Crystal record: HfTaNbC3 (P4mm)

This crystal was derived from VTaNbC3 (P4mm; itself made from TaC by substitution) by replacing V by Hf.

r2SCAN: meta-GGA DFT (our DFT code), gave the structure
PBEsol: plane-wave DFT (our DFT code), relaxed for itself

Computing times, on virtual CPUs of a shared AMD EPYC server
Method | k-points | One run
r2SCAN (our DFT code) | 10×10×3 | 78 s on 1 CPU
PBEsol (our DFT code) | 10×10×3 | 34 s on 1 CPU
r2SCAN+rVV10 (VASP) | 10×10×3 | not given
HSE06 (our DFT code) | 10×10×3 | 52 s on 8 CPUs
One run is the wall time to compute the 12-atom cell from scratch, at fixed geometry with those k-points, plus any analysis of its bands, orbitals and charges, which differs between methods.

The formation energy's elemental references include diamond-cubic C. The resistivity is only the part that phonons cause in a perfect, ordered crystal, by the Boltzmann equation with harmonic phonons and no thermal expansion. In tests, half of 74 compounds measured 1.1 to 2 times r2SCAN's value, or 1.2 to 2.1 times PBEsol's, in part from their defects. A quarter measured more, carbides often several times as much, and a few about a third less than was computed. Spin-orbit coupling is left out, and can matter with Hf or Ta: in tests with Ta, W, Re, Ir and Pt, leaving it out put the resistivity 4 to 36% low. The mean over directions is the inverse of the mean conductivity, and is near a polycrystal's value.

The crystal is tetragonal (P4mm). Its primitive cell in extended XYZ format, in Å:
12
Lattice="3.1999 0 0 0 3.1999 0 0 0 13.5709" pbc="T T T"
C 0 0 2.327
C 1.6 1.6 4.534
C 0 0 6.774
C 1.6 1.6 8.999
C 0 0 11.247
C 1.6 1.6 0.043
Hf 0 0 0.024
Hf 1.6 1.6 11.291
Nb 1.6 1.6 2.294
Nb 1.6 1.6 6.768
Ta 0 0 4.543
Ta 0 0 9.011

Formation energy (eV/atom): r2SCAN gives −0.861, PBEsol gives −0.776
Volume per atom (Å³): r2SCAN gives 11.58, PBEsol gives 11.36
Resistivity from phonons at 300 K (mean over directions), in μΩ cm: PBEsol gives 24.3
Bulk modulus (GPa): PBEsol gives 302

It has no band gap in r2SCAN, and the states at the Fermi level are mainly Nb d, C p and Ta d. It has none in HSE06 either.

At 0 K, r2SCAN finds an imaginary vibration in a supercell of 384 atoms, which may only come from too few k-points, though PBEsol finds no imaginary vibration in a supercell of 384 atoms.